Relaxed structures: Cu2GeS3

In Cu2GeS3, every S atom was replaced by O, Se or Te. Each began in the structure of Cu2GeS3, and the atoms and the lattice relaxed within its symmetry.

Cu2GeS3 (Cm), relaxed in PBEsol:
{"group": "Cm", "cell": {"a": 6.509, "b": 11.133, "c": 6.392, "beta": 109.84}, "sites": [["Cu", "2a", 0.327, 0.5, 0.4928], ["Cu", "2a", 0.3439, 0, 0.0175], ["Cu", "4b", 0.3331, 0.335, 0.019], ["Ge", "4b", 0.3263, 0.1659, 0.4829], ["S", "2a", 0.2012, 0, 0.638], ["S", "2a", 0.2046, 0.5, 0.1225], ["S", "4b", 0.1982, 0.1654, 0.1113], ["S", "4b", 0.2155, 0.3346, 0.64]]}

Cu2GeS3 (Cm), relaxed in HSE06:
{"group": "Cm", "cell": {"a": 6.524, "b": 11.308, "c": 6.477, "beta": 109.53}, "sites": [["Cu", "2a", 0.3285, 0.5, 0.4926], ["Cu", "2a", 0.3507, 0, 0.0233], ["Cu", "4b", 0.3307, 0.3357, 0.0185], ["Ge", "4b", 0.3207, 0.1659, 0.4758], ["S", "2a", 0.2111, 0.5, 0.1272], ["S", "2a", 0.2215, 0, 0.6339], ["S", "4b", 0.2005, 0.3247, 0.6336], ["S", "4b", 0.2037, 0.165, 0.122]]}

Cu2GeO3 (Cm), relaxed in HSE06:
{"group": "Cm", "cell": {"a": 5.507, "b": 9.867, "c": 5.395, "beta": 108.19}, "sites": [["Cu", "2a", 0.3164, 0, 0.9872], ["Cu", "2a", 0.3669, 0.5, 0.5958], ["Cu", "4b", 0.2971, 0.3707, 0.9837], ["Ge", "4b", 0.3298, 0.1672, 0.461], ["O", "2a", 0.2292, 0.5, 0.2203], ["O", "2a", 0.3254, 0, 0.5936], ["O", "4b", 0.1462, 0.2689, 0.6148], ["O", "4b", 0.2195, 0.1753, 0.1306]]}

Cu2GeSe3 (Cm), relaxed in PBEsol:
{"group": "Cm", "cell": {"a": 6.852, "b": 11.784, "c": 6.742, "beta": 109.69}, "sites": [["Cu", "2a", 0.3219, 0, 0.9797], ["Cu", "2a", 0.3398, 0.5, 0.5111], ["Cu", "4b", 0.3326, 0.335, 0.9781], ["Ge", "4b", 0.3408, 0.1662, 0.5155], ["Se", "2a", 0.4624, 0.5, 0.8802], ["Se", "2a", 0.4684, 0, 0.3587], ["Se", "4b", 0.4492, 0.3381, 0.3576], ["Se", "4b", 0.4697, 0.1656, 0.8954]]}

Cu2GeSe3 (Cm), relaxed in r2SCAN:
{"group": "Cm", "cell": {"a": 6.926, "b": 11.819, "c": 6.791, "beta": 109.77}, "sites": [["Cu", "2a", 0.3216, 0, 0.981], ["Cu", "2a", 0.3415, 0.5, 0.5121], ["Cu", "4b", 0.332, 0.3351, 0.9781], ["Ge", "4b", 0.3401, 0.1657, 0.5158], ["Se", "2a", 0.4634, 0.5, 0.8807], ["Se", "2a", 0.4678, 0, 0.3623], ["Se", "4b", 0.4509, 0.3351, 0.36], ["Se", "4b", 0.4684, 0.1655, 0.8896]]}

Cu2GeSe3 (Cm), relaxed in HSE06:
{"group": "Cm", "cell": {"a": 6.893, "b": 11.958, "c": 6.799, "beta": 109.39}, "sites": [["Cu", "2a", 0.3159, 0, 0.9757], ["Cu", "2a", 0.3406, 0.5, 0.5132], ["Cu", "4b", 0.3315, 0.3351, 0.974], ["Ge", "4b", 0.3459, 0.1661, 0.522], ["Se", "2a", 0.4544, 0, 0.3649], ["Se", "2a", 0.4584, 0.5, 0.8799], ["Se", "4b", 0.4628, 0.3288, 0.364], ["Se", "4b", 0.4637, 0.165, 0.8848]]}

Cu2GeTe3 (Cm), relaxed in HSE06:
{"group": "Cm", "cell": {"a": 7.406, "b": 12.782, "c": 7.304, "beta": 109.37}, "sites": [["Cu", "2a", 0.3193, 0, 0.9815], ["Cu", "2a", 0.3428, 0.5, 0.5144], ["Cu", "4b", 0.3292, 0.3343, 0.9763], ["Ge", "4b", 0.3442, 0.1659, 0.5167], ["Te", "2a", 0.4603, 0.5, 0.8821], ["Te", "2a", 0.4668, 0, 0.3597], ["Te", "4b", 0.4553, 0.3349, 0.3583], ["Te", "4b", 0.4651, 0.1653, 0.8913]]}

Cu2GeSe3 (Cm), held on the lattice of Cu2GeS3, relaxed in PBEsol:
{"group": "Cm", "cell": {"a": 6.509, "b": 11.134, "c": 6.392, "beta": 109.83}, "sites": [["Cu", "2a", 0.2429, 0.5, 0.5187], ["Cu", "2a", 0.4509, 0, 0.8968], ["Cu", "4b", 0.4141, 0.3275, 0.0648], ["Ge", "4b", 0.2359, 0.1802, 0.4492], ["Se", "2a", 0.1313, 0, 0.6136], ["Se", "2a", 0.2738, 0.5, 0.1685], ["Se", "4b", 0.1348, 0.3375, 0.6797], ["Se", "4b", 0.2772, 0.1405, 0.096]]}
